Relaxed structures: Mg2RuGa3

One point defect at a time was put into Mg2RuGa3: Mg vacancy; Ga-on-Ru antisite. The perfect cell has 24 atoms. Its lattice was held, and the atoms relaxed.

Mg2RuGa3 (R-3m), relaxed in SCAN+rVV10 (VASP):
{"group": "R-3m", "cell": {"a": 5.169, "c": 12.393}, "sites": [["Ga", "9d", 0, 0.5, 0.5], ["Mg", "6c", 0, 0, 0.3698], ["Ru", "3a", 0, 0, 0]]}

Mg2RuGa3 (R-3m), relaxed in optB88-vdW (CP2K):
{"group": "R-3m", "cell": {"a": 5.35, "c": 12.522}, "sites": [["Ga", "9d", 0, 0.5, 0.5], ["Mg", "6c", 0, 0, 0.3688], ["Ru", "3a", 0, 0, 0]]}

A neutral Mg vacancy in Mg2RuGa3 (R-3m), 24-atom cell, relaxed in r2SCAN (our DFT code):
{"group": "R3m", "cell": {"a": 10.47, "c": 12.429}, "sites": [["Ga", "9b", 0.0828, 0.1656, 0.1642], ["Ga", "9b", 0.1664, 0.0832, 0.8287], ["Ga", "18c", 0.0849, 0.4173, 0.1705], ["Mg", "3a", 0, 0, 0.3687], ["Mg", "9b", 0.0121, 0.506, 0.3673], ["Mg", "9b", 0.167, 0.3339, 0.9651], ["Ru", "3a", 0, 0, 0.9976], ["Ru", "9b", 0.0128, 0.5064, 0.0014]]}

A neutral Mg vacancy in Mg2RuGa3 (R-3m), 24-atom cell, relaxed in PBEsol (our DFT code):
{"group": "R3m", "cell": {"a": 10.462, "c": 12.371}, "sites": [["Ga", "9b", 0.0829, 0.1657, 0.164], ["Ga", "9b", 0.1664, 0.0832, 0.8281], ["Ga", "18c", 0.0853, 0.4177, 0.1708], ["Mg", "3a", 0, 0, 0.3697], ["Mg", "9b", 0.0111, 0.5056, 0.3678], ["Mg", "9b", 0.1671, 0.3343, 0.9646], ["Ru", "3a", 0, 0, 0.9971], ["Ru", "9b", 0.013, 0.5065, 0.0015]]}

A neutral Mg vacancy in Mg2RuGa3 (R-3m), 24-atom cell, relaxed in SCAN+rVV10 (VASP):
{"group": "R3m", "cell": {"a": 10.338, "c": 12.393}, "sites": [["Ga", "9b", 0.083, 0.1659, 0.1636], ["Ga", "9b", 0.1666, 0.0833, 0.8291], ["Ga", "18c", 0.0842, 0.4168, 0.1705], ["Mg", "3a", 0, 0, 0.369], ["Mg", "9b", 0.0116, 0.5058, 0.3679], ["Mg", "9b", 0.1672, 0.3343, 0.9647], ["Ru", "3a", 0, 0, 0.9973], ["Ru", "9b", 0.0129, 0.5065, 0.0015]]}

A neutral Ga-on-Ru antisite in Mg2RuGa3 (R-3m), 24-atom cell, relaxed in r2SCAN (our DFT code):
{"group": "R-3m", "cell": {"a": 10.47, "c": 12.429}, "sites": [["Ga", "3a", 0, 0, 0], ["Ga", "18g", 0, 0.2562, 0.5], ["Ga", "18h", 0.0833, 0.1665, 0.169], ["Mg", "6c", 0, 0, 0.369], ["Mg", "18h", 0.0072, 0.5036, 0.3701], ["Ru", "9e", 0, 0.5, 0]]}

A neutral Ga-on-Ru antisite in Mg2RuGa3 (R-3m), 24-atom cell, relaxed in PBEsol (our DFT code):
{"group": "R-3m", "cell": {"a": 10.462, "c": 12.371}, "sites": [["Ga", "3a", 0, 0, 0], ["Ga", "18g", 0, 0.2559, 0.5], ["Ga", "18h", 0.0832, 0.1665, 0.1691], ["Mg", "6c", 0, 0, 0.3697], ["Mg", "18h", 0.0072, 0.5036, 0.3705], ["Ru", "9e", 0, 0.5, 0]]}

A neutral Ga-on-Ru antisite in Mg2RuGa3 (R-3m), 24-atom cell, relaxed in SCAN+rVV10 (VASP):
{"group": "R-3m", "cell": {"a": 10.338, "c": 12.393}, "sites": [["Ga", "3a", 0, 0, 0], ["Ga", "18g", 0, 0.2544, 0.5], ["Ga", "18h", 0.0833, 0.1666, 0.1698], ["Mg", "6c", 0, 0, 0.3704], ["Mg", "18h", 0.0072, 0.5036, 0.3708], ["Ru", "9e", 0, 0.5, 0]]}

A neutral Ga-on-Ru antisite in Mg2RuGa3 (R-3m), 24-atom cell, relaxed in optB88-vdW (CP2K):
{"group": "R-3m", "cell": {"a": 10.699, "c": 12.522}, "sites": [["Ga", "3a", 0, 0, 0], ["Ga", "18g", 0, 0.2547, 0.5], ["Ga", "18h", 0.0835, 0.1671, 0.168], ["Mg", "6c", 0, 0, 0.3685], ["Mg", "18h", 0.0087, 0.5043, 0.3722], ["Ru", "9e", 0, 0.5, 0]]}
